Computed properties of KCoO2 (I-42d)

The starting structure is Materials Project mp-1180771.

We optimised the atoms and lattice with plane-wave PBE in VASP, keeping the symmetry. For comparison we relaxed it with the machine-learned potential PET-OMat-S.

Computing times, on virtual CPUs of a shared server
Method | k-points | One run
PBE (VASP) | 10×10×10 | 2.2 min on 8 CPUs
PET-OMat-S | n/a | under 1 s on 1 CPU
One run is the wall time to compute the 8-atom cell from scratch, at fixed geometry with those k-points, plus any analysis of its bands, orbitals and charges, which differs between methods.

PBE often misses the gap of magnetic compounds like this one. Bulk KCoO2 was computed with one antiparallel order, which can lower its symmetry. At its relaxed geometry under PBE, the parallel order ends about 280 meV per magnetic atom higher, and no other order was tried.

The crystal is tetragonal (I-42d). Its primitive cell in extended XYZ format, in Å:
8
Lattice="-2.8807 2.8807 -3.6471 2.8807 -2.8807 -3.6471 -2.8807 -2.8807 3.6471" pbc="T T T"
O -0.693 -1.44 -4.559
O -2.188 -1.44 -0.912
O -1.44 0.693 -2.735
O -1.44 -3.574 0.912
K 0 -2.881 -1.824
K 0 0 0
Co 0 0 -3.647
Co -2.881 0 -1.824

K has 4 O at 2.77 Å; Co has 4 O at 1.84 Å.

At 0 K, PET-OMat-S finds it unstable, with imaginary vibration at the zone centre (down to 51i cm⁻¹).

Method | Formation energy (eV/atom) | Volume per atom (Å³)
PBE | −1.241 | 15.13
PET-OMat-S | n/a | 15.64

It has no band gap in PBE.

A sample of this composition has been made, with a cell that fits P4/nmm (Jansen et al., 1975).